Relaxed structures: Al2SnO5

Biaxial strain was applied to Al2SnO5 in the (001) plane. Positive strain is tensile. Indices refer to the conventional cell of the ordered crystal (Cmcm). The atoms and the rest of the lattice relaxed, so that the only stress is the imposed one.

Al2SnO5 (Cmcm), -0.8% biaxial strain in the (001) plane, relaxed in PBEsol (Quantum ESPRESSO):
{"group": "Cmcm", "cell": {"a": 3.623, "b": 9.546, "c": 10.141}, "sites": [["Al", "8f", 0, 0.363, 0.0523], ["O", "4c", 0, 0.279, 0.25], ["O", "8f", 0, 0.1903, 0.5659], ["O", "8f", 0, 0.4568, 0.6091], ["Sn", "4c", 0, 0.3146, 0.75]]}

Al2SnO5 (Cmcm), +0.8% biaxial strain in the (001) plane, relaxed in PBEsol (Quantum ESPRESSO):
{"group": "Cmcm", "cell": {"a": 3.682, "b": 9.7, "c": 9.988}, "sites": [["Al", "8f", 0, 0.364, 0.0546], ["O", "4c", 0, 0.2791, 0.25], ["O", "8f", 0, 0.1901, 0.5659], ["O", "8f", 0, 0.4558, 0.6094], ["Sn", "4c", 0, 0.3124, 0.75]]}

Al2SnO5 (Cmcm), +1.6% biaxial strain in the (001) plane, relaxed in PBEsol (Quantum ESPRESSO):
{"group": "Cmcm", "cell": {"a": 3.711, "b": 9.777, "c": 9.916}, "sites": [["Al", "8f", 0, 0.3646, 0.0557], ["O", "4c", 0, 0.2793, 0.25], ["O", "8f", 0, 0.19, 0.5659], ["O", "8f", 0, 0.4553, 0.6095], ["Sn", "4c", 0, 0.3113, 0.75]]}

Al2SnO5 (Cmcm), +1.6% biaxial strain in the (001) plane, other dimensions held, relaxed in PBEsol (Quantum ESPRESSO):
{"group": "Cmcm", "cell": {"a": 3.711, "b": 9.777, "c": 10.061}, "sites": [["Al", "8f", 0, 0.3639, 0.0542], ["O", "4c", 0, 0.277, 0.25], ["O", "8f", 0, 0.1912, 0.5664], ["O", "8f", 0, 0.456, 0.609], ["Sn", "4c", 0, 0.3132, 0.75]]}
